Crystal record: Zn6SnS3Se4 (Cm)

This crystal was modelled from Pb6SnS3Se4 (Cm; itself made from PbSe by substitution) by replacing Pb by Zn.

How was it computed?
The geometry is from PBEsol (VASP, 500 eV cutoff) under symmetry constraints. Single-point runs followed with the hybrid HSE06 (VASP). Values from the machine-learned potential MACE-MPA-0 follow a separate relaxation.

Computing times, on virtual CPUs of a shared Intel Xeon server
Method | k-points | One run
PBEsol (VASP) | 9×9×4 | 4.4 min on 12 CPUs
r2SCAN (VASP) | 9×9×4 | 11 min on 16 CPUs
HSE06 (VASP) | 5×5×2 | 66 min on 16 CPUs
MACE-MPA-0 | n/a | under 1 s on 1 CPU
One run is the wall time to compute the 14-atom cell from scratch, at fixed geometry with those k-points, plus any analysis of its bands, orbitals and charges, which differs between methods.

An atom moved by 1.7 Å as the cell relaxed, so its bonds may not be those that it was built with. The cell's proportions changed by 23% as it relaxed. A machine-learned potential finds that this structure, once disturbed, distorts and gains at least 27 meV per atom. The formation energy's elemental references include the S8 molecule.

Where are the atoms?
The crystal is monoclinic (Cm). Its primitive cell in POSCAR format:
Zn6SnS3Se4
1.0
0 -3.8531 0
-9.1666 1.9266 -0.804
3.0303 0 -9.8919
S Se Sn Zn
3 4 1 6
Direct
0.7411 0.4822 0.7726
0.2538 0.5076 0.4409
0.5903 0.1806 0.2746
0.1045 0.2089 0.9493
0.9006 0.8012 0.0945
0.4327 0.8653 0.7643
0.0553 0.1106 0.5792
0.6798 0.3596 0.1055
0.9659 0.9317 0.9089
0.6125 0.225 0.689
0.1235 0.2469 0.4039
0.3111 0.6222 0.7928
0.7587 0.5175 0.5551
0.4703 0.9405 0.1692

What is known of its stability?
At 0 K, MACE-MPA-0 finds a vibration that is very soft or unstable.

What does the calculation predict?
Method | Band gap (eV) | Formation energy (eV/atom) | Volume per atom (Å³) | Harmonic-mean hole mass (m_e)
PBEsol | 1.79 | −0.498 | 25.63 | 0.61
HSE06 | 2.74 | n/a | n/a | n/a
MACE-MPA-0 | n/a | −0.557 | 28.08 | n/a

In PBEsol the gap is indirect; the valence edge is mainly Se p.